Relaxed structures: WVS4

In WVS4, one S atom in 24 (site 1 of 4) was replaced by As or Se. All runs used one cell of 36 atoms, in which the atoms and the lattice relaxed.

WVS4 (P-3m1), spin-polarized, relaxed in rVV10:
{"group": "P-3m1", "cell": {"a": 3.213, "c": 24.49}, "sites": [["S", "2d", "1/3", "2/3", 0.3162], ["S", "2d", "1/3", "2/3", 0.4381], ["S", "2d", "1/3", "2/3", 0.8083], ["S", "2d", "1/3", "2/3", 0.9376], ["V", "2d", "1/3", "2/3", 0.6227], ["W", "2d", "1/3", "2/3", 0.1271]]}

As substituting for S (site 1 of 4) in WVS4 (P-3m1), 1 in 24, spin-polarized, relaxed in rVV10:
{"group": "P31m", "cell": {"a": 5.574, "c": 24.505}, "sites": [["As", "1a", 0, 0, 0.31], ["S", "1a", 0, 0, 0.4359], ["S", "1a", 0, 0, 0.8079], ["S", "1a", 0, 0, 0.937], ["S", "2b", "1/3", "2/3", 0.3177], ["S", "2b", "1/3", "2/3", 0.4406], ["S", "2b", "1/3", "2/3", 0.8079], ["S", "2b", "1/3", "2/3", 0.937], ["S", "3c", 0, 0.3326, 0.1913], ["S", "3c", 0, 0.3329, 0.5621], ["S", "3c", 0, 0.3336, 0.6838], ["S", "3c", 0, 0.3336, 0.0621], ["V", "1a", 0, 0, 0.623], ["V", "2b", "1/3", "2/3", 0.6228], ["V", "3c", 0, 0.3407, 0.3795], ["W", "1a", 0, 0, 0.1266], ["W", "2b", "1/3", "2/3", 0.1268], ["W", "3c", 0, "1/3", 0.8724]]}

As substituting for S (site 1 of 4) in WVS4 (P-3m1), 1 in 24, spin-polarized, relaxed in r2SCAN+D3(BJ) (doubtful):
{"group": "P31m", "cell": {"a": 5.517, "c": 24.337}, "sites": [["As", "1a", 0, 0, 0.3189], ["S", "1a", 0, 0, 0.4263], ["S", "1a", 0, 0, 0.8093], ["S", "1a", 0, 0, 0.9371], ["S", "2b", "1/3", "2/3", 0.315], ["S", "2b", "1/3", "2/3", 0.4409], ["S", "2b", "1/3", "2/3", 0.8093], ["S", "2b", "1/3", "2/3", 0.9371], ["S", "3c", 0, 0.3321, 0.5621], ["S", "3c", 0, 0.3323, 0.1912], ["S", "3c", 0, 0.3337, 0.6831], ["S", "3c", 0, 0.3338, 0.0635], ["V", "1a", 0, 0, 0.6229], ["V", "2b", "1/3", "2/3", 0.6225], ["V", "3c", 0, 0.3657, 0.3781], ["W", "1a", 0, 0, 0.1272], ["W", "2b", "1/3", "2/3", 0.1275], ["W", "3c", 0, 0.3333, 0.8732]]}

Se substituting for S (site 1 of 4) in WVS4 (P-3m1), 1 in 24, spin-polarized, relaxed in rVV10:
{"group": "P31m", "cell": {"a": 5.575, "c": 24.598}, "sites": [["S", "1a", 0, 0, 0.4381], ["S", "1a", 0, 0, 0.8081], ["S", "1a", 0, 0, 0.9367], ["S", "2b", "1/3", "2/3", 0.3188], ["S", "2b", "1/3", "2/3", 0.4406], ["S", "2b", "1/3", "2/3", 0.8081], ["S", "2b", "1/3", "2/3", 0.9367], ["S", "3c", 0, 0.3332, 0.563], ["S", "3c", 0, 0.3332, 0.061], ["S", "3c", 0, 0.3334, 0.6842], ["S", "3c", 0, 0.3338, 0.1897], ["Se", "1a", 0, 0, 0.3119], ["V", "1a", 0, 0, 0.6235], ["V", "2b", "1/3", "2/3", 0.6235], ["V", "3c", 0, 0.3383, 0.38], ["W", "1a", 0, 0, 0.1254], ["W", "2b", "1/3", "2/3", 0.1253], ["W", "3c", 0, 0.3333, 0.8724]]}

Se substituting for S (site 1 of 4) in WVS4 (P-3m1), 1 in 24, spin-polarized, relaxed in r2SCAN+D3(BJ):
{"group": "P31m", "cell": {"a": 5.497, "c": 24.515}, "sites": [["S", "1a", 0, 0, 0.4373], ["S", "1a", 0, 0, 0.8093], ["S", "1a", 0, 0, 0.9364], ["S", "2b", "1/3", "2/3", 0.3185], ["S", "2b", "1/3", "2/3", 0.4395], ["S", "2b", "1/3", "2/3", 0.8093], ["S", "2b", "1/3", "2/3", 0.9364], ["S", "3c", 0, 0.3332, 0.0616], ["S", "3c", 0, 0.3332, 0.5637], ["S", "3c", 0, 0.3334, 0.6841], ["S", "3c", 0, 0.3338, 0.1887], ["Se", "1a", 0, 0, 0.3122], ["V", "1a", 0, 0, 0.6239], ["V", "2b", "1/3", "2/3", 0.6238], ["V", "3c", 0, 0.3379, 0.3791], ["W", "1a", 0, 0, 0.1252], ["W", "2b", "1/3", "2/3", 0.1251], ["W", "3c", 0, "1/3", 0.8729]]}
